Relaxed structures: AgCrO2

Biaxial strain was applied to AgCrO2 in the (100) plane. Positive strain is tensile. The atoms and the rest of the lattice relaxed, so that the only stress is the imposed one.

AgCrO2 (C2/m), -1% biaxial strain in the (100) plane, spin-polarized, relaxed in PBEsol (VASP):
{"group": "C2/m", "cell": {"a": 5.009, "b": 2.935, "c": 6.367, "beta": 102.79}, "sites": [["Ag", "2a", 0, 0, 0], ["Cr", "2d", 0, 0.5, 0.5], ["O", "4i", 0.1165, 0, 0.3356]]}

AgCrO2 (C2/m), -2% biaxial strain in the (100) plane, spin-polarized, relaxed in PBEsol (VASP):
{"group": "C2/m", "cell": {"a": 5.035, "b": 2.906, "c": 6.304, "beta": 101.44}, "sites": [["Ag", "2a", 0, 0, 0], ["Cr", "2d", 0, 0.5, 0.5], ["O", "4i", 0.1231, 0, 0.335]]}

AgCrO2 (C2/m), -3% biaxial strain in the (100) plane, spin-polarized, relaxed in PBEsol (VASP):
{"group": "C2/m", "cell": {"a": 5.062, "b": 2.876, "c": 6.242, "beta": 100.07}, "sites": [["Ag", "2a", 0, 0, 0], ["Cr", "2d", 0, 0.5, 0.5], ["O", "4i", 0.1297, 0, 0.3342]]}

AgCrO2 (C2/m), -3% biaxial strain in the (100) plane, other dimensions held, spin-polarized, relaxed in PBEsol (VASP):
{"group": "C2/m", "cell": {"a": 4.974, "b": 2.876, "c": 6.238, "beta": 103.7}, "sites": [["Ag", "2a", 0, 0, 0], ["Cr", "2d", 0, 0.5, 0.5], ["O", "4i", 0.1153, 0, 0.334]]}
